Relaxed structures: AlBN2

One point defect at a time was put into AlBN2: N vacancy (next to 2 Al and 2 B); Al vacancy; H interstitial. The perfect cell has 64 atoms. Its lattice was held, and the atoms relaxed.

AlBN2 (Pmc21), relaxed in r2SCAN+D3(BJ):
{"group": "Pmc2_1", "cell": {"a": 2.815, "b": 4.992, "c": 4.539}, "sites": [["Al", "2a", 0, 0.3217, 0.5077], ["B", "2b", 0.5, 0.1501, 0.9963], ["N", "2a", 0, 0.3103, 0.0947], ["N", "2b", 0.5, 0.127, 0.6513]]}

A neutral N vacancy (next to 2 Al and 2 B) in AlBN2 (Pmc21), 64-atom cell, spin-polarized, relaxed in r2SCAN:
63
Lattice="-5.6479 5.0029 4.5551 5.6479 -5.0029 4.5551 5.6479 5.0029 4.5551" pbc="T T T"
B 1.4 -0.769 2.276
Al 0 1.614 2.33
Al 2.824 1.608 2.324
N 2.832 -1.55 2.718
N 1.41 0.626 2.966
B 1.406 0.747 4.528
B 4.267 0.758 4.533
Al 2.819 -1.615 4.601
Al 5.648 -1.613 4.587
Al -2.832 3.395 4.59
Al 2.832 3.395 4.59
Al 0 3.458 4.595
N 5.648 -3.469 4.992
N 5.648 1.53 5.019
N 0 1.584 4.968
N 2.823 1.557 4.977
N 1.406 -0.629 5.242
N 4.236 -0.63 5.247
N -4.263 4.333 5.248
N 4.263 4.333 5.248
N -1.43 4.429 5.257
N 1.43 4.429 5.257
Al 0 6.57 6.618
B 1.397 -0.745 6.801
B 4.228 -0.747 6.825
B 7.068 -0.747 6.825
Al 0 1.613 6.841
Al 2.8 1.617 6.849
B 4.248 4.234 6.831
B -1.428 4.269 6.833
B 1.428 4.269 6.833
Al 5.648 1.602 6.904
Al 2.824 6.611 6.879
N 2.837 -1.548 7.262
N 5.648 -1.528 7.271
N 8.459 -1.548 7.262
N 5.648 3.421 7.325
N 0 3.454 7.253
N 2.816 3.453 7.273
N 1.393 0.629 7.514
N 4.238 5.629 7.521
N -1.386 5.655 7.509
N 1.386 5.655 7.509
N 4.205 0.668 7.565
N 7.091 0.668 7.565
B 1.344 0.742 9.104
B 9.952 0.742 9.104
B 3.966 0.775 9.104
B 7.329 0.775 9.104
B 4.242 5.749 9.083
B 1.381 5.76 9.089
Al 0 8.345 9.105
Al 5.648 3.286 9.23
Al 2.829 3.388 9.156
N 2.67 1.532 9.545
N 8.626 1.532 9.545
N 2.825 6.56 9.532
N 1.411 4.372 9.803
N 4.242 4.374 9.797
B 4.251 4.258 11.356
Al 2.848 6.62 11.404
N 5.648 3.421 11.776
N 4.255 5.631 12.069

A neutral N vacancy (next to 2 Al and 2 B) in AlBN2 (Pmc21), 64-atom cell, spin-polarized, relaxed in PBEsol:
63
Lattice="-5.6324 5.0144 4.5546 5.6324 -5.0144 4.5546 5.6324 5.0144 4.5546" pbc="T T T"
B 1.397 -0.772 2.277
Al 0 1.619 2.329
Al 2.82 1.613 2.323
N 2.824 -1.548 2.709
N 1.407 0.62 2.97
B 1.403 0.751 4.529
B 4.254 0.761 4.535
Al 2.808 -1.62 4.602
Al 5.632 -1.617 4.587
Al -2.823 3.403 4.591
Al 2.823 3.403 4.591
Al 0 3.464 4.596
N 5.632 -3.481 4.983
N 5.632 1.528 5.014
N 0 1.583 4.959
N 2.815 1.555 4.968
N 1.4 -0.619 5.246
N 4.224 -0.623 5.253
N -4.252 4.351 5.253
N 4.252 4.351 5.253
N -1.423 4.452 5.264
N 1.423 4.452 5.264
Al 0 6.579 6.606
B 1.394 -0.751 6.802
B 4.218 -0.749 6.826
B 7.047 -0.749 6.826
Al 0 1.616 6.84
Al 2.792 1.621 6.849
B 4.236 4.243 6.831
B -1.423 4.278 6.836
B 1.423 4.278 6.836
Al 5.632 1.608 6.902
Al 2.813 6.628 6.878
N 0 3.468 7.243
N 2.828 -1.544 7.254
N 5.632 -1.525 7.263
N 8.437 -1.544 7.254
N 5.632 3.437 7.316
N 2.809 3.467 7.264
N 1.389 0.619 7.52
N 4.225 5.635 7.524
N -1.38 5.66 7.516
N 1.38 5.66 7.516
N 4.195 0.66 7.572
N 7.07 0.66 7.572
B 1.338 0.742 9.102
B 9.927 0.742 9.102
B 3.953 0.775 9.103
B 7.312 0.775 9.103
B 1.378 5.775 9.089
B 4.23 5.766 9.083
Al 0 8.361 9.101
Al 5.632 3.29 9.228
Al 2.825 3.395 9.156
N 2.659 1.531 9.537
N 8.606 1.531 9.537
N 2.817 6.57 9.523
N 1.409 4.392 9.807
N 4.233 4.395 9.801
B 4.238 4.263 11.356
Al 2.841 6.635 11.403
N 5.632 3.43 11.766
N 4.244 5.634 12.074

A neutral N vacancy (next to 2 Al and 2 B) in AlBN2 (Pmc21), 64-atom cell, spin-polarized, relaxed in r2SCAN+D3(BJ):
63
Lattice="-5.6301 4.992 4.5393 5.6301 -4.992 4.5393 5.6301 4.992 4.5393" pbc="T T T"
B 1.395 -0.769 2.268
Al 0 1.612 2.323
Al 2.815 1.605 2.318
N 2.823 -1.547 2.708
N 1.406 0.624 2.955
B 1.402 0.746 4.512
B 4.254 0.758 4.517
Al 2.81 -1.611 4.586
Al 5.63 -1.61 4.572
Al -2.822 3.388 4.576
Al 0 3.45 4.581
Al 2.822 3.388 4.576
N 0 1.581 4.949
N 5.63 -3.46 4.974
N 5.63 1.528 5.001
N 2.813 1.555 4.958
N 1.401 -0.627 5.223
N 4.223 -0.627 5.23
N -4.25 4.324 5.23
N 4.25 4.324 5.23
N -1.424 4.421 5.239
N 1.424 4.421 5.239
Al 0 6.55 6.587
B 1.394 -0.746 6.777
B 4.215 -0.745 6.803
B 7.045 -0.745 6.803
Al 0 1.609 6.818
Al 2.791 1.613 6.826
B 4.235 4.223 6.808
B -1.423 4.259 6.811
B 1.423 4.259 6.811
Al 5.63 1.6 6.879
Al 2.815 6.597 6.857
N 2.828 -1.544 7.236
N 5.63 -1.525 7.245
N 8.432 -1.544 7.236
N 0 3.446 7.227
N 2.807 3.445 7.247
N 5.63 3.414 7.299
N 1.388 0.625 7.488
N 4.193 0.667 7.54
N 7.067 0.667 7.54
N -1.381 5.642 7.483
N 1.381 5.642 7.483
N 4.225 5.616 7.495
B 1.34 0.741 9.072
B 9.92 0.741 9.072
B 3.958 0.778 9.075
B 7.302 0.778 9.075
Al 2.82 3.381 9.125
B 1.376 5.75 9.057
B 4.229 5.738 9.052
Al 0 8.325 9.07
Al 5.63 3.275 9.2
N 2.662 1.531 9.512
N 8.599 1.531 9.512
N 2.817 6.547 9.498
N 1.407 4.365 9.769
N 4.229 4.365 9.762
B 4.236 4.246 11.316
Al 2.839 6.605 11.365
N 5.63 3.409 11.73
N 4.242 5.617 12.028

A neutral H interstitial in AlBN2 (Pmc21), 64-atom cell, spin-polarized, relaxed in r2SCAN:
65
Lattice="-5.6479 5.0029 4.5551 5.6479 -5.0029 4.5551 5.6479 5.0029 4.5551" pbc="T T T"
B 1.403 -0.772 2.252
Al 0.019 1.582 2.319
Al 2.811 1.611 2.318
N 2.796 -1.578 2.705
N 1.415 0.615 2.971
B 1.4 0.753 4.534
B 4.233 0.769 4.525
Al 2.804 -1.565 4.556
Al 5.652 -1.605 4.571
Al -2.841 3.369 4.596
Al -0.02 3.386 4.581
Al 5.648 3.389 4.573
Al 2.807 3.457 4.584
N 5.816 -3.484 4.97
N -0.007 1.545 4.982
N 2.806 1.586 4.963
N 5.642 1.558 4.966
N 1.397 -0.636 5.246
N 4.23 -0.596 5.229
N -4.236 4.342 5.243
N -1.441 4.341 5.239
N 1.377 4.418 5.24
N 4.255 4.378 5.248
H 4.144 -2.632 5.669
B 1.408 -0.752 6.815
B 7.025 -0.759 6.804
B 4.2 -0.727 6.804
Al 2.795 1.615 6.833
Al 5.599 1.613 6.834
B -1.426 4.24 6.805
B 4.243 4.249 6.819
B 1.387 4.26 6.805
Al -0.028 6.605 6.848
Al -0.007 1.603 6.857
Al 8.439 1.582 6.885
Al 2.816 6.597 6.932
N 5.626 -1.565 7.249
N 2.798 3.452 7.249
N 2.788 -1.553 7.274
N 8.449 -1.543 7.259
N -0.024 3.446 7.255
N 5.631 3.44 7.266
N 1.407 0.628 7.504
N 4.191 0.636 7.505
N 6.989 0.636 7.515
N -1.428 5.631 7.513
N 1.386 5.636 7.512
N 4.243 5.62 7.547
B 6.724 0.748 9.047
B 4.139 0.748 9.094
B 1.455 0.751 9.094
B 10.066 0.766 9.112
Al 2.816 3.382 9.136
Al 5.643 3.364 9.144
B 4.24 5.728 9.101
B 1.399 5.752 9.094
N 2.805 1.529 9.537
N 5.45 1.522 9.526
N 2.808 6.534 9.547
N 9.089 1.805 9.745
N 1.404 4.365 9.789
N 4.23 4.353 9.804
B 4.23 4.248 11.372
N 5.628 3.442 11.806
N 4.233 5.644 12.096

A neutral H interstitial in AlBN2 (Pmc21), 64-atom cell, spin-polarized, relaxed in PBEsol:
65
Lattice="-5.6324 5.0144 4.5546 5.6324 -5.0144 4.5546 5.6324 5.0144 4.5546" pbc="T T T"
B 1.398 -0.774 2.253
Al 0.015 1.586 2.319
Al 2.802 1.616 2.317
N 2.792 -1.573 2.694
N 1.41 0.608 2.975
B 1.395 0.759 4.535
B 4.219 0.772 4.526
Al 2.788 -1.569 4.555
Al 5.634 -1.611 4.57
Al -2.832 3.372 4.594
Al -0.018 3.393 4.582
Al 5.634 3.395 4.573
Al 2.801 3.464 4.585
N 5.804 -3.497 4.962
N -0.009 1.545 4.973
N 2.8 1.585 4.954
N 5.627 1.556 4.96
N 4.216 -0.591 5.233
N -4.223 4.361 5.246
N -1.436 4.36 5.242
N 1.378 4.447 5.247
N 1.39 -0.62 5.253
N 4.245 4.397 5.252
H 4.146 -2.626 5.67
B 1.402 -0.755 6.815
B 7.008 -0.764 6.806
B 4.189 -0.736 6.804
Al 2.788 1.618 6.832
Al 5.584 1.619 6.835
B -1.426 4.249 6.806
B 1.382 4.267 6.811
B 4.229 4.259 6.819
Al -0.025 6.621 6.847
Al -0.006 1.607 6.856
Al 8.417 1.588 6.889
Al 2.8 6.611 6.922
N 5.611 -1.561 7.242
N -0.022 3.46 7.244
N 2.79 3.465 7.238
N 2.781 -1.554 7.263
N 8.425 -1.54 7.252
N 5.617 3.455 7.258
N 1.405 0.62 7.51
N 4.18 0.627 7.51
N 6.971 0.63 7.529
N -1.424 5.636 7.517
N 1.38 5.637 7.523
N 4.225 5.626 7.55
B 6.693 0.736 9.045
B 1.456 0.749 9.091
B 4.125 0.745 9.09
B 10.045 0.767 9.109
Al 2.809 3.388 9.135
Al 5.632 3.372 9.145
B 4.223 5.744 9.102
B 1.394 5.765 9.098
N 2.799 1.528 9.528
N 5.435 1.52 9.518
N 2.801 6.541 9.542
N 9.067 1.807 9.734
N 1.4 4.383 9.797
N 4.219 4.371 9.808
B 4.218 4.257 11.372
N 5.614 3.455 11.796
N 4.222 5.647 12.1

A neutral H interstitial in AlBN2 (Pmc21), 64-atom cell, spin-polarized, relaxed in r2SCAN+D3(BJ):
65
Lattice="-5.6301 4.992 4.5393 5.6301 -4.992 4.5393 5.6301 4.992 4.5393" pbc="T T T"
B 1.398 -0.771 2.244
Al 0.018 1.579 2.312
Al 2.802 1.608 2.31
N 2.788 -1.575 2.694
N 1.411 0.613 2.96
Al 2.794 -1.562 4.541
B 1.396 0.752 4.518
B 4.219 0.768 4.509
Al 5.633 -1.603 4.557
Al -2.831 3.36 4.58
Al -0.019 3.379 4.566
Al 2.798 3.449 4.569
Al 5.631 3.381 4.558
N 2.797 1.583 4.945
N 5.624 1.555 4.949
N 5.798 -3.476 4.952
N -0.007 1.543 4.964
N 1.391 -0.634 5.228
N 4.216 -0.594 5.211
N -4.223 4.333 5.224
N -1.436 4.332 5.22
N 1.373 4.411 5.222
N 4.242 4.368 5.229
H 4.13 -2.626 5.65
B 1.403 -0.752 6.792
B 7.004 -0.758 6.781
B 4.187 -0.728 6.781
Al -0.007 1.6 6.834
Al 2.787 1.612 6.81
Al 5.582 1.61 6.811
B -1.422 4.23 6.782
B 1.383 4.249 6.783
B 4.23 4.239 6.795
Al -0.027 6.591 6.825
Al 8.414 1.579 6.862
Al 2.805 6.582 6.907
N 2.779 -1.551 7.247
N 5.608 -1.561 7.223
N 8.422 -1.54 7.233
N -0.024 3.438 7.229
N 2.79 3.444 7.223
N 5.614 3.432 7.24
N 1.403 0.626 7.478
N 4.178 0.634 7.479
N 6.969 0.635 7.491
N -1.424 5.618 7.486
N 1.381 5.622 7.486
N 4.229 5.607 7.52
B 6.705 0.749 9.018
B 1.451 0.749 9.062
B 4.126 0.747 9.062
B 10.035 0.764 9.079
Al 2.807 3.373 9.105
Al 5.625 3.357 9.114
B 1.394 5.74 9.063
B 4.225 5.717 9.07
N 2.796 1.526 9.503
N 5.433 1.52 9.493
N 2.8 6.52 9.513
N 9.059 1.801 9.709
N 4.217 4.344 9.77
N 1.399 4.356 9.756
B 4.217 4.238 11.333
N 5.611 3.434 11.764
N 4.22 5.631 12.054
